Crystal record: InGaBAs3 (Cm)

InGaBAs3 was derived from InGaBP3 (Cm; itself made from GaP by substitution) by replacing P by As.

How was it computed?
r2SCAN: meta-GGA DFT (our DFT code), gave the structure
HSE06: hybrid DFT (our DFT code), at the r2SCAN geometry

Computing times, on virtual CPUs of a shared AMD EPYC server
Method | k-points | One run
r2SCAN (our DFT code) | 10×8×10 | 3.8 min on 1 CPU
r2SCAN-L (VASP) | 10×8×10 | not given
r2SCAN+rVV10 (our DFT code) | 10×8×10 | 1.9 min on 1 CPU
CAM-B3LYP (our DFT code) | 6×4×6 | 1.8 min on 2 CPUs
HSE06 (our DFT code) | 10×8×10 | 2.1 min on 12 CPUs
RPA@r2SCAN (VASP) | n/a | not given
One run is the wall time to compute the 6-atom cell from scratch, at fixed geometry with those k-points, plus any analysis of its bands, orbitals and charges, which differs between methods. The RPA's time for a cell covers about twenty starts of its program, on the primitive cell and several k-meshes, which count as one run.

For the thermal conductivity, force constants were fitted to randomly displaced supercells, with k-meshes of their own, for the phonons' Boltzmann equation with three-phonon, four-phonon and isotope scattering. The crystal is perfect, ordered and at its 0 K volume, and conduction and scattering by electrons are left out. With r2SCAN or PBEsol, half of about 90 measured crystals came within a fifth and nine in ten within a factor of 2, not counting the softest and most anharmonic, for which no value is given. A random alloy can conduct several times less than an ordered one, and tens of times less if its masses differ widely. A learned potential lacks long-range dipole forces, and is typically 10 to 25% from DFT.

Where are the atoms?
data_InGaBAs3
_symmetry_space_group_name_H-M 'Cm'
_symmetry_Int_Tables_number 8
_cell_length_a 12.932
_cell_length_b 3.849
_cell_length_c 5.621
_cell_angle_alpha 90
_cell_angle_beta 115.74
_cell_angle_gamma 90
loop_
_atom_site_label
_atom_site_fract_x
_atom_site_fract_y
_atom_site_fract_z
B1 0.6646 0 0.6735
As1 0.5242 0 0.7618
As2 0.8184 0 0.0141
As3 0.1572 0 0.4629
Ga1 0.0064 0 0.006
In1 0.3292 0 0.3318

What does the calculation predict?
Band gap (eV): r2SCAN gives 0.47, HSE06 gives 0.86
Formation energy (eV/atom): r2SCAN gives −0.163
Volume per atom (Å³): r2SCAN gives 21.00
Mean lattice thermal conductivity at 300 K (W/(m K)): r2SCAN gives 20.8

In r2SCAN the gap is indirect; the valence edge is mainly As p. CAM-B3LYP typically makes a semiconductor's gap 2.5 eV too wide. The hybrid CAM-B3LYP in our DFT code disagrees on the band gap, giving 3.31 eV. PBEsol in our DFT code disagrees on the band gap, giving 0.16 eV. The cohesive energies that follow leave out zero-point motion and spin-orbit coupling. Auxiliary-field quantum Monte Carlo (AFQMC, in our DFT code with VASP) gives a cohesive energy of 3.56 ± 0.10 eV/atom at the r2SCAN geometry, while PBEsol gives 3.82, r2SCAN gives 3.50, Hartree-Fock gives 1.83 and the RPA on Hartree-Fock's orbitals gives 3.16.

What is known of its stability?
At 0 K, r2SCAN finds no imaginary vibration at the zone centre. The RPA's numerical error is about 5 meV per atom in a crystal with a clear gap and 15 in one without, or at times three times that, so it doesn't resolve smaller differences. In RPA@r2SCAN (VASP), at the r2SCAN geometry, this crystal's formation energy from the elements is −0.154 eV/atom.